Crystal record: BaSr2CaMg4Co4Sn8 (I4/mmm)

This crystal was modelled from BaMgCoGa2 (P4/mmm) by making a 1 + 1 superlattice of Ba and Sr (001) planes, then replacing 50% of the Ba by Ca in an ordered pattern, then replacing Ga by Sn.

We optimised the atoms and lattice with plane-wave r2SCAN in our DFT code, keeping the symmetry. For comparison we relaxed it with the hybrid HSE06 (our DFT code), PBEsol (our DFT code) and the machine-learned potential MACE-MPA-0.

Computing times, on virtual CPUs of a shared AMD EPYC server
Method | k-points | One run
r2SCAN (our DFT code) | 5×5×5 | 85 s on 2 CPUs
r2SCAN (VASP) | 5×5×5 | not given
PBEsol (our DFT code) | 5×5×5 | 1.8 min on 1 CPU
r2SCAN (our DFT code, second run) | 5×5×5 | 50 s on 2 CPUs
HSEsol (our DFT code) | 5×5×5 | 82 s on 16 CPUs
HSE06 (our DFT code) | 5×5×5 | 64 s on 16 CPUs
MACE-MPA-0 | n/a | under 1 s on 1 CPU
One run is the wall time to compute the 20-atom cell from scratch, at fixed geometry with those k-points, plus any analysis of its bands, orbitals and charges, which differs between methods.

The properties listed below are for a state with no moment on Co. HSE06 tends to make a metal's bands too wide and its moments too large, so a GGA is often nearer to measurement. The density of states is a broadened average over interpolated bands, and can be 20% or more from the value at the Fermi level itself.

Property | Method and value
Formation energy (eV/atom) | r2SCAN gives −0.169, HSE06 gives −0.123, PBEsol gives −0.263, MACE-MPA-0 gives −0.193
Volume per atom (Å³) | r2SCAN gives 24.04, HSE06 gives 23.85, PBEsol gives 23.54, MACE-MPA-0 gives 24.82
Density of states within 0.4 eV of E_F (states/eV per atom) | r2SCAN gives 0.56, HSE06 gives 0.40, PBEsol gives 0.61
Highest phonon at Γ (cm⁻¹) | PBEsol gives 357, MACE-MPA-0 gives 318

It has no band gap in r2SCAN, and the states at the Fermi level are mainly Co d and Sn p. It has none in HSEsol or HSE06 either.

At 0 K, PBEsol finds it unstable, with imaginary vibration at the zone centre (down to 41i cm⁻¹).

Tetragonal, I4/mmm (No. 139), with a = 7.006 Å, c = 19.586 Å
Mg 4d (0, 1/2, 1/4), 4c (0, 1/2, 0)
Co 8g (0, 1/2, 0.1251)
Sn 16m (0.235, 0.235, 0.1247)
Sr 4e (0, 0, 0.2605)
Ca 2a (0, 0, 0)
Ba 2b (0, 0, 1/2)